Relaxed structures: KSrTiBiO6

In KSrTiBiO6, every Ti atom was replaced by Sn or Hf. Each began in the structure of KSrTiBiO6, and the atoms and the lattice relaxed within its symmetry.

KSrSnBiO6 (F-43m), unstable to distortion according to a learned potential, relaxed in PBE (VASP):
{"group": "F-43m", "cell": {"a": 8.368}, "sites": [["Bi", "4a", 0, 0, 0], ["K", "4d", 0.25, 0.25, 0.75], ["O", "24f", 0, 0, 0.2526], ["Sn", "4b", 0, 0, 0.5], ["Sr", "4c", 0.25, 0.25, 0.25]]}

KSrHfBiO6 (F-43m), held on the lattice of KSrTiBiO6, relaxed in PBE (VASP):
{"group": "F-43m", "cell": {"a": 8.165}, "sites": [["Bi", "4a", 0, 0, 0], ["Hf", "4b", 0, 0, 0.5], ["K", "4d", 0.25, 0.25, 0.75], ["O", "24f", 0, 0, 0.252], ["Sr", "4c", 0.25, 0.25, 0.25]]}
